Computed properties of Ga3Te2S (P-3m1)

Ga3Te2S was modelled from In3Te2S (P-3m1; itself made from InTe by substitution) by replacing In by Ga.

Method
Structure relaxed by r2SCAN in the program VASP. Relaxed separately: PBEsol (VASP) and the machine-learned potential SevenNet-l3i5.

Computing times, on virtual CPUs of a shared Intel Xeon server
Method | k-points | One run
r2SCAN (VASP) | 10×10×4 | 3.6 min on 1 CPU
PBEsol (VASP) | 10×10×4 | 1.9 min on 1 CPU
LAK (VASP) | 10×10×4 | 11 min on 1 CPU
SevenNet-l3i5 | n/a | under 1 s on 1 CPU
One run is the wall time to compute the 6-atom cell from scratch, at fixed geometry with those k-points, plus any analysis of its bands, orbitals and charges, which differs between methods.

A machine-learned potential finds that this structure, once disturbed, distorts and gains at least 11 meV per atom. In a related crystal, the density of states at E_F still moved on a denser k-mesh. The formation energy's elemental references include the S8 molecule. The density of states is a broadened average over interpolated bands, and can be 20% or more from the value at the Fermi level itself.

Structure
The crystal is trigonal, P-3m1 (No. 164), with a = 4.007 Å, c = 9.790 Å. Its sites are S 1b (0, 0, 1/2); Ga 1a (0, 0, 0), 2d (1/3, 2/3, 0.356); Te 2d (2/3, 1/3, 0.173).

Properties
Property | r2SCAN | PBEsol | SevenNet-l3i5
Formation energy (eV/atom) | −0.242 | −0.255 | −0.240
Volume per atom (Å³) | 22.69 | 22.03 | 23.88
Bulk modulus (GPa) | n/a | n/a | 45
Density of states at E_F (states/eV per atom) | 0.40 | 0.39 | n/a

It has no band gap in r2SCAN, and the states at the Fermi level are mainly Ga s and Te p.

Stability
At 0 K, SevenNet-l3i5 finds it unstable, with imaginary vibration in a supercell of 24 atoms (down to 34i cm⁻¹).